Relaxed structures: La3Se4

In La3Se4, every Se atom was replaced by S or Te. Each began in the structure of La3Se4, and the atoms and the lattice relaxed within its symmetry.

La3Se4 (R-3m), relaxed in optB88-vdW (VASP):
{"group": "R-3m", "cell": {"a": 4.394, "c": 39.752}, "sites": [["La", "3a", 0, 0, 0], ["La", "6c", 0, 0, 0.426], ["Se", "6c", 0, 0, 0.1277], ["Se", "6c", 0, 0, 0.2894]]}

La3Se4 (R-3m), relaxed in optPBE-vdW (VASP):
{"group": "R-3m", "cell": {"a": 4.418, "c": 40.298}, "sites": [["La", "3a", 0, 0, 0], ["La", "6c", 0, 0, 0.4253], ["Se", "6c", 0, 0, 0.1264], ["Se", "6c", 0, 0, 0.2898]]}

La3S4 (R-3m), relaxed in r2SCAN+rVV10 (our DFT code):
{"group": "R-3m", "cell": {"a": 4.261, "c": 37.786}, "sites": [["La", "3a", 0, 0, 0], ["La", "6c", 0, 0, 0.4267], ["S", "6c", 0, 0, 0.1261], ["S", "6c", 0, 0, 0.2895]]}

La3S4 (R-3m), relaxed in rVV10 (our DFT code):
{"group": "R-3m", "cell": {"a": 4.293, "c": 37.755}, "sites": [["La", "3a", 0, 0, 0], ["La", "6c", 0, 0, 0.4277], ["S", "6c", 0, 0, 0.1275], ["S", "6c", 0, 0, 0.289]]}

La3S4 (R-3m), relaxed in optPBE-vdW (VASP):
{"group": "R-3m", "cell": {"a": 4.285, "c": 38.24}, "sites": [["La", "3a", 0, 0, 0], ["La", "6c", 0, 0, 0.4263], ["S", "6c", 0, 0, 0.1255], ["S", "6c", 0, 0, 0.2898]]}

La3Te4 (R-3m), relaxed in r2SCAN+rVV10 (our DFT code):
{"group": "R-3m", "cell": {"a": 4.607, "c": 43.185}, "sites": [["La", "3a", 0, 0, 0], ["La", "6c", 0, 0, 0.4245], ["Te", "6c", 0, 0, 0.1284], ["Te", "6c", 0, 0, 0.2897]]}

La3Te4 (R-3m), relaxed in rVV10 (our DFT code):
{"group": "R-3m", "cell": {"a": 4.643, "c": 43.29}, "sites": [["La", "3a", 0, 0, 0], ["La", "6c", 0, 0, 0.4252], ["Te", "6c", 0, 0, 0.1297], ["Te", "6c", 0, 0, 0.2893]]}

La3Te4 (R-3m), relaxed in optB88-vdW (VASP):
{"group": "R-3m", "cell": {"a": 4.612, "c": 43.269}, "sites": [["La", "3a", 0, 0, 0], ["La", "6c", 0, 0, 0.4246], ["Te", "6c", 0, 0, 0.1289], ["Te", "6c", 0, 0, 0.2896]]}

La3Te4 (R-3m), relaxed in optPBE-vdW (VASP):
{"group": "R-3m", "cell": {"a": 4.643, "c": 43.789}, "sites": [["La", "3a", 0, 0, 0], ["La", "6c", 0, 0, 0.4239], ["Te", "6c", 0, 0, 0.1277], ["Te", "6c", 0, 0, 0.29]]}

La3Te4 (R-3m), held on the lattice of La3Se4, relaxed in r2SCAN+rVV10 (our DFT code):
{"group": "R-3m", "cell": {"a": 4.385, "c": 39.688}, "sites": [["La", "3a", 0, 0, 0], ["La", "6c", 0, 0, 0.4269], ["Te", "6c", 0, 0, 0.1347], ["Te", "6c", 0, 0, 0.2877]]}

La3Te4 (R-3m), held on the lattice of La3Se4, relaxed in rVV10 (our DFT code):
{"group": "R-3m", "cell": {"a": 4.424, "c": 39.772}, "sites": [["La", "3a", 0, 0, 0], ["La", "6c", 0, 0, 0.4269], ["Te", "6c", 0, 0, 0.1351], ["Te", "6c", 0, 0, 0.2876]]}

La3Te4 (R-3m), held on the lattice of La3Se4, relaxed in optPBE-vdW (VASP):
{"group": "R-3m", "cell": {"a": 4.419, "c": 40.298}, "sites": [["La", "3a", 0, 0, 0], ["La", "6c", 0, 0, 0.4268], ["Te", "6c", 0, 0, 0.1346], ["Te", "6c", 0, 0, 0.2878]]}
